Mg3ZnSi2O8 (Cm)

This crystal was derived from Mg2SiO4 (Cmc21) by replacing 25% of the Mg by Zn in an ordered pattern.

How was it computed?
The geometry is from HSE06 (420 eV cutoff) under symmetry constraints. Values from r2SCAN and the machine-learned potential SevenNet-0+D3(BJ) follow a separate relaxation.

Computing times, on virtual CPUs of a shared AMD EPYC server
Method | k-points | One run
HSE06 | 6×6×2 | 67 s on 2 CPUs
r2SCAN | 10×10×3 | 2.8 min on 1 CPU
r2SCAN+D4 | 10×10×3 | 88 s on 1 CPU
SevenNet-0+D3(BJ) | n/a | under 1 s on 1 CPU
One run is the wall time to compute the 14-atom cell from scratch, at fixed geometry with those k-points, plus any analysis of its bands, orbitals and charges, which differs between methods. Semilocal runs correct the energies, forces and stresses of HSE06 for a coarse k-mesh, and a single run's time leaves them out.

The HSE06 k-mesh is coarse, which can put its gap about 0.05 eV off.

Where are the atoms?
The crystal is monoclinic (Cm). Its primitive cell in extended XYZ format, in Å:
14
Lattice="1.3799 -4.7024 0.0005 1.3799 4.7024 -0.0005 0 -0.001 9.4145" pbc="T T T"
O 1.38 -4.654 2.407
O 1.38 4.638 7.056
O 1.38 -2.392 3.391
O 1.38 2.412 8.07
O 1.38 -1.932 6.025
O 1.38 1.933 1.354
O 1.38 -0.432 9.19
O 1.38 0.425 4.502
Zn 1.38 -3.69 0.032
Mg 1.38 3.688 4.724
Mg 1.38 -1.307 1.591
Mg 1.38 1.311 6.298
Si 1.38 -1.192 7.634
Si 1.38 1.185 2.976

What is known of its stability?
At 0 K, HSE06 finds no imaginary vibration at the zone centre, though PBEsol in a DFT program finds it unstable against strain.

What does the calculation predict?
Band gap (eV): HSE06 gives 5.68, r2SCAN gives 4.51
Formation energy (eV/atom): HSE06 gives −2.519, r2SCAN gives −2.659, SevenNet-0+D3(BJ) gives −2.564
Volume per atom (Å³): HSE06 gives 8.73, r2SCAN gives 8.74, SevenNet-0+D3(BJ) gives 8.73
Harmonic-mean electron mass (m_e): r2SCAN gives 0.411

In HSE06 the gap is indirect.